Tetragonal BaMn2SbAs from first principles

This crystal was derived from BaMn2PAs (I4mm) by replacing P by Sb.

How was it computed?
We optimised the atoms and lattice with plane-wave PBEsol in our DFT code, keeping the symmetry. For comparison we relaxed it with the hybrid HSE06 (our DFT code) and r2SCAN (our DFT code).

Computing times, on virtual CPUs of a shared AMD EPYC server
Method | k-points | One run
PBEsol (our DFT code) | 9×9×9 | 83 s on 1 CPU
r2SCAN (our DFT code) | 9×9×9 | 99 s on 1 CPU
v2-sregTM (VASP) | 9×9×9 | not given
M06-SX (VASP) | 5×5×5 | not given
HSE06 (our DFT code) | 7×7×7 | 64 s on 8 CPUs
PBEsol+DMFT (w2dynamics) | 10×10×10 | not given
One run is the wall time to compute the 5-atom cell from scratch, at fixed geometry with those k-points, plus any analysis of its bands, orbitals and charges, which differs between methods. DMFT's k-points and times are for primitive cells, which can have fewer atoms, and one run covers its bands and all the iterations of its loop.

The formation energy's elemental references include antiferromagnetic fcc Mn. HSE06 tends to make a metal's bands too wide and its moments too large, so a GGA is often nearer to measurement. The density of states is a broadened average over interpolated bands, and can be 20% or more from the value at the Fermi level itself. Bulk BaMn2SbAs was computed with parallel spins. At its relaxed geometry under PBEsol, the lower of two antiparallel starts ends about 70 meV per magnetic atom lower, so the moment, gap and stability given are not the ground state's.

Where are the atoms?
The crystal is tetragonal (I4mm). Its primitive cell in extended XYZ format, in Å:
5
Lattice="0 -3.9117 0 -3.9117 0 0 1.9559 -1.9559 -6.9787" pbc="T T T"
Sb 0 -3.912 -5.11
Mn -1.956 -3.912 -3.445
Mn 0 -1.956 -3.445
As -1.956 -1.956 -2.082
Ba 0 -3.912 -0.26

What does the calculation predict?
Property | PBEsol | HSE06 | r2SCAN
Formation energy (eV/atom) | −0.421 | n/a | n/a
Spin moment per atom (μB) | 0.82 | 1.98 | 1.85
Volume per atom (Å³) | 21.36 | n/a | n/a
Bulk modulus (GPa) | 71 | n/a | n/a
Density of states at E_F (states/eV per atom) | 0.69 | 0.13 | 0.54

It has no band gap in PBEsol, and the states at the Fermi level are mainly Mn d. It has none in HSE06 either. The hybrid HSE06 in the program VASP has no result, as it failed a test of convergence. The machine-learned potential SevenNet-0 has no result, as it relaxes the crystal to another structure. Dynamical mean-field theory (PBEsol+DMFT in w2dynamics; U = 6.8 eV and J = 0.76 eV on Mn d; a static U of 2 eV on As p and 2 eV on Sb p) describes the paramagnet at 600 K. Such results depend on U and J, and some true Mott insulators stay metals. The paramagnet is a bad metal, in which d electrons of Mn scatter too strongly to form quasiparticles, so it has no mass enhancement. It has unscreened d moments of up to 2.9 μB.

What is known of its stability?
At 0 K, PBEsol finds no imaginary vibration at the zone centre.